Orthorhombic EuRhTl2Si2 from first principles

The starting structure is that of LaRh3Si2 (Imma), with La replaced by Eu, and the Rh on one of its sites replaced by Tl.

Method
VASP relaxed the atoms and the lattice in PBE+U, with PBE PAW potentials (Si, Rh_pv, Eu, Tl_d), a 520 eV cutoff, Gaussian smearing of 0.1 eV, U = 6 eV on Eu f and 5×5×5 k-points along the computed cell's own vectors. The spins are collinear and spin–orbit coupling is left out, so no moment has an orbital part. An atom's moment is the part within a sphere round it, so the atoms' moments needn't add up to the cell's. In a test, a search of spin orders like the one below ended with antiparallel spins for three in four known antiferromagnets, and with parallel ones for seven in eight ferromagnets.

Computing times, on virtual CPUs of a shared server
Method | k-points | Work | Runs | Total CPU time
PBE+U (VASP) | 5×5×5 | 1 cell of 12 atoms, relaxed | 10 | 23 h
A total includes any relaxation, mostly from another method's geometry, and further runs for band edges, spin states, other properties or references, whose cells and meshes can differ.

A machine-learned potential finds that the relaxed structure, once disturbed, distorts and gains about 75 meV per atom or more. The atoms moved far, or the cell changed much in shape, as it relaxed. So its bonds may not be those of the starting structure. The PBE+U formation energy is against the pure elements, each relaxed by the same method, and has no fitted corrections. In a test on known compounds, such values lay typically 0.05 eV per atom from measured enthalpies, and over 0.18 in one case of ten. It doesn't show whether the crystal is stable against other compounds.

Structure
The crystal is orthorhombic, Imma (No. 74), with a = 8.231 Å, b = 8.837 Å, c = 8.089 Å. These and the sites are of the conventional cell, and the computed one has 12 atoms.

Element | Site | Position | Spin moment in PBE+U (μB)
Si | 8i | 0.1439, 1/4, 0.0148 | 0.00
Rh | 4a | 0, 0, 0 | 0.04
Eu | 4e | 0, 1/4, 0.3764 | 6.75
Tl | 8g | 1/4, 0.0496, 3/4 | 0.02

Results
Property | Method and value
Net spin moment of the 12-atom cell | PBE+U gives 14.77 μB
Formation energy | PBE+U gives −0.099 eV/atom
Volume | PBE+U gives 24.52 Å³ per atom

In PBE+U the state given has parallel spins, and no gap or one of under 0.1 eV. Its spins started with sizes of 7 μB on Eu. The crystal was first relaxed from a start with parallel spins, and two other patterns of signs were then tried at that geometry. The first state is the one given. The nearest other had antiparallel spins that cancel, and lay 6 meV per atom of Eu above it. So small a difference leaves the true order open. The relaxation kept the symmetry of the atoms and their starting spins. Any distortions of under 0.02 Å were then averaged out.